Crystal record: Ti2Co3Al (P4/mmm)

The starting structure is a calculated one from the Alexandria database (agm003436013).

Method
The geometry is from PBEsol (VASP, 450 eV cutoff) under symmetry constraints. Values from the machine-learned potential MACE-MPA-0 follow a separate relaxation.

Computing times, on virtual CPUs of a shared Intel Xeon server
Method | k-points | One run
PBEsol (VASP) | 13×13×4 | not given
r2SCAN (GPAW) | 13×13×4 | 4.1 min on 8 CPUs
TM (VASP) | 13×13×4 | not given
HSE12s (VASP) | 10×10×4 | not given
MACE-MPA-0 | n/a | under 1 s on 1 CPU
PBEsol+DMFT (w2dynamics) | 18×18×6 | not given
One run is the wall time to compute the 6-atom cell from scratch, at fixed geometry with those k-points, plus any analysis of its bands, orbitals and charges, which differs between methods. DMFT's k-points and times are for primitive cells, which can have fewer atoms, and one run covers its bands and all the iterations of its loop.

The anisotropy is the energy with the spins across an axis, as a mean over such directions, less that with them along it. Here that axis is the crystal's main axis of symmetry. It is the spin-orbit part alone, with no dipolar or shape energy, for a perfectly ordered crystal at 0 K, from the magnetic force theorem on a finer k-mesh than the one listed (in the first method, 22×22×8). In tests on 17 metals, PBEsol gave the measured sign for 16, but came within a factor of two for only 10. Bulk Ti2Co3Al was computed with parallel spins. At its relaxed geometry under PBEsol, the lower of two antiparallel starts ends within 15 meV per magnetic atom, so the true order is left open.

Properties
Method | Formation energy (eV/atom) | Spin moment per atom (μB) | Volume per atom (Å³) | Magnetocrystalline anisotropy (positive for an easy axis), in meV/atom
PBEsol | −0.507 | 0.30 | 12.27 | −0.002
MACE-MPA-0 | −0.482 | n/a | 12.73 | n/a

It has no band gap in PBEsol, and the states at the Fermi level are mainly Co d and Ti d. LDA in the program GPAW disagrees on the spin moment per atom, giving 0.00 μB. The force field EAM has no result, as it relaxes the parent to another structure. Dynamical mean-field theory (PBEsol+DMFT in w2dynamics; U = 7.3 eV and J = 0.88 eV on Co d; U = 3.7 eV and J = 0.57 eV on Ti d) describes the paramagnet at 600 K. Such results depend on U and J. The paramagnet is a Fermi liquid. It has a mass enhancement of 1.6 and no large unscreened d moment.

Stability
At 0 K, PBEsol finds no imaginary vibration at the zone centre.

Structure
{"space_group": "P4/mmm (No. 123)", "abc_angstrom": [2.906, 2.906, 8.719], "angles": [90, 90, 90], "sites": [["Al", "1b", 0, 0, 0.5], ["Ti", "2g", 0, 0, 0.1727], ["Co", "1c", 0.5, 0.5, 0], ["Co", "2h", 0.5, 0.5, 0.3346]]}